Computed properties of MgHgPbSiP4 (I-4)

MgHgPbSiP4 was derived from MgHgSi2P4 (I-4) by replacing 50% of the Si by Pb in an ordered pattern.

Our DFT code relaxed the cell in r2SCAN, with our DFT code's soft PAW datasets, plane waves to 500 eV, Gaussian smearing of 0.02 eV. A copy was also relaxed with the hybrid HSE06 (our DFT code) and PBEsol (our DFT code).

Computing times, on virtual CPUs of a shared Intel Xeon server
Method | k-points | One run
r2SCAN (our DFT code) | 7×7×7 | 2.2 min on 1 CPU
r2SCAN (VASP) | 7×7×7 | not given
PBEsol (our DFT code) | 7×7×7 | 2.2 min on 1 CPU
HLE17 (VASP) | 7×7×7 | not given
mBJ (VASP) | 7×7×7 | not given
r2SCAN0 (VASP) | 3×3×3 | not given
HSE06 (our DFT code) | 3×3×3 | 67 s on 1 CPU
One run is the wall time to compute the 8-atom cell from scratch, at fixed geometry with those k-points, plus any analysis of its bands, orbitals and charges, which differs between methods. Semilocal runs correct the energies, forces and stresses of r2SCAN0 (VASP) and HSE06 (our DFT code) for a coarse k-mesh, and a single run's time leaves them out.

Spin-orbit coupling is left out of the properties listed below, though the crystal holds Hg and Pb. The formation energy's elemental references include orthorhombic P. The HSE06 k-mesh is coarse, which can put its gap about 0.1 eV off.

Property | Method and value
Band gap (eV) | r2SCAN gives 0.94, HSE06 gives 1.44, PBEsol gives 0.68
Formation energy (eV/atom) | r2SCAN gives −0.178, HSE06 gives −0.160, PBEsol gives −0.099
Volume per atom (Å³) | r2SCAN gives 23.72, HSE06 gives 23.57, PBEsol gives 23.41
Bulk modulus (GPa) | r2SCAN gives 66, PBEsol gives 66

In r2SCAN the gap is indirect; the valence edge is mainly P p; the conduction edge is mainly P p and Pb s. r2SCAN0 typically makes a semiconductor's gap 0.7 eV too wide. The hybrid r2SCAN0 in the program VASP disagrees on the band gap, giving 2.26 eV.

At 0 K, PBEsol finds no imaginary vibration at the zone centre.

The crystal is tetragonal (I-4). Its primitive cell in extended XYZ format, in Å:
8
Lattice="-2.8945 2.8945 5.6612 2.8945 -2.8945 5.6612 2.8945 2.8945 -5.6612" pbc="T T T"
Mg 0 0 0
Pb 0 0 5.661
Si 0 2.895 2.831
P 1.632 -1.348 7.198
P 1.546 1.262 -1.537
P 1.262 4.243 1.537
P 1.348 1.632 4.125
Hg 2.895 0 2.831